LuIn (Pm-3m)

LuIn was modelled from LuCd (Pm-3m) by replacing Cd by In.

How was it computed?
Our DFT code relaxed the cell in r2SCAN, with our DFT code's soft PAW datasets, plane waves to 500 eV, Gaussian smearing of 0.1 eV. A copy was also relaxed with PBEsol (our DFT code).

Computing times, on virtual CPUs of a shared AMD EPYC server
Method | k-points | One run
r2SCAN (our DFT code) | 11×11×11 | 21 s on 1 CPU
PBEsol (our DFT code) | 11×11×11 | 11 s on 1 CPU
LAK (VASP) | 11×11×11 | not given
HSE06 (our DFT code) | 9×9×9 | 38 s on 2 CPUs
One run is the wall time to compute the 2-atom cell from scratch, at fixed geometry with those k-points, plus any analysis of its bands, orbitals and charges, which differs between methods.

A machine-learned potential finds that this structure, once disturbed, distorts and gains at least 5 meV per atom. The plasma energy is the unscreened one, from the bands' slopes on the Fermi surface, which was sampled on a fine grid of its own, and not on the k-mesh. It is not the plasmon's energy, which is shifted by transitions between bands. Among metals that have been measured, Drude fits to optical data mostly come within 10% of such values for simple and noble metals. They are up to about 40% lower for transition metals and their compounds, and lower still for strongly correlated ones. The product ρλ of resistivity and mean free path follows from the Fermi surface alone, which was sampled on a fine grid of its own, and not on the k-mesh. It assumes one mean free path λ for all electrons, and gives neither ρ nor λ by itself. The smaller it is, the less resistivity a thin film's or wire's surfaces add. As a guide to real films it is rough: among metals that have been measured, fits to resistivity against thickness match it for some, and are larger for most, at times tenfold.

Where are the atoms?
data_LuIn
_symmetry_space_group_name_H-M 'Pm-3m'
_symmetry_Int_Tables_number 221
_cell_length_a 3.667
_cell_length_b 3.667
_cell_length_c 3.667
_cell_angle_alpha 90
_cell_angle_beta 90
_cell_angle_gamma 90
loop_
_atom_site_label
_atom_site_fract_x
_atom_site_fract_y
_atom_site_fract_z
In1 0.5 0.5 0.5
Lu1 0 0 0

What does the calculation predict?
Property | r2SCAN | PBEsol
Formation energy (eV/atom) | −0.487 | −0.425
Volume per atom (Å³) | 24.65 | 23.90
Drude plasma energy (mean over directions), in eV | 4.97 | 4.85
Resistivity times mean free path, ρλ (mean over directions), in 10⁻¹⁶ Ω m² | 14.6 | 14.7

It has no band gap in r2SCAN, and the states at the Fermi level are mainly Lu d and In p. It has none in HSE06 either.

What is known of its stability?
At 0 K, PBEsol finds no imaginary vibration at the zone centre, though the machine-learned potential PET-OMAD-S finds almost no stiffness against one strain.